Ga2CO (I-42d)

Ga2CO was built from Al2CO (I-42d) by replacing Al by Ga.

How was it computed?
We optimised the atoms and lattice with plane-wave HSE06 in our DFT code, keeping the symmetry. We then ran RPA@r2SCAN (VASP) on the result. For comparison we relaxed it with r2SCAN (our DFT code) and the machine-learned potential SevenNet-0.

Computing times, on virtual CPUs of a shared AMD EPYC server
Method | k-points | One run
HSE06 (our DFT code) | 11×11×11 | 48 s on 16 CPUs
HSE06 (VASP) | 4×4×4 | not given
r2SCAN (our DFT code) | 12×12×12 | 2 min on 1 CPU
LAK (VASP) | 12×12×12 | not given
DSH (our DFT code) | 7×7×7 | 52 s on 4 CPUs
RPA@r2SCAN (VASP) | n/a | not given
SevenNet-0 | n/a | under 1 s on 1 CPU
One run is the wall time to compute the 8-atom cell from scratch, at fixed geometry with those k-points, plus any analysis of its bands, orbitals and charges, which differs between methods. One run of DSH (our DFT code) leaves out the run for its permittivity. Semilocal runs correct the energies, forces and stresses of HSE06 (VASP) for a coarse k-mesh, and a single run's time leaves them out. The RPA's time for a cell covers about twenty starts of its program, on the primitive cell and several k-meshes, which count as one run.

The formation energy's elemental references include diamond-cubic C. The RPA's numerical error is about 5 meV per atom in a crystal with a clear gap and 15 in one without, or at times three times that, so it doesn't resolve smaller differences.

Where are the atoms?
{"space_group": "I-42d (No. 122)", "abc_angstrom": [4.551, 4.551, 9.394], "angles": [90, 90, 90], "sites": [["C", "4a", 0, 0, 0], ["O", "4b", 0, 0, 0.5], ["Ga", "8d", 0.25, 0.2691, 0.375]]}

Ga has 2 C at 1.94 and 2 O at 2.04 Å.

What is known of its stability?
At 0 K, PBEsol in our DFT code finds no imaginary vibration at the zone centre.

What does the calculation predict?
Band gap (eV): HSE06 gives 2.63, r2SCAN gives 1.93
Formation energy (eV/atom): HSE06 gives −0.635, r2SCAN gives −0.731, RPA@r2SCAN gives −0.765, SevenNet-0 gives −0.536
Volume per atom (Å³): HSE06 gives 12.16, r2SCAN gives 12.13, SevenNet-0 gives 12.54
Bulk modulus (GPa): SevenNet-0 gives 134
Harmonic-mean electron mass (m_e): r2SCAN gives 0.177
Harmonic-mean hole mass (m_e): r2SCAN gives 0.90
Shear modulus (GPa): SevenNet-0 gives 42

In HSE06 the gap is indirect; the conduction edge is mainly Ga s and C s. PBEsol in our DFT code disagrees on the shear modulus, giving 76 GPa. The cohesive energies that follow leave out zero-point motion and spin-orbit coupling. Auxiliary-field quantum Monte Carlo (AFQMC, in our DFT code with VASP) gives a cohesive energy of 4.78 ± 0.13 eV/atom at the HSE06 geometry, while PBEsol gives 5.05, r2SCAN gives 4.71, Hartree-Fock gives 2.90 and the RPA on Hartree-Fock's orbitals gives 4.37.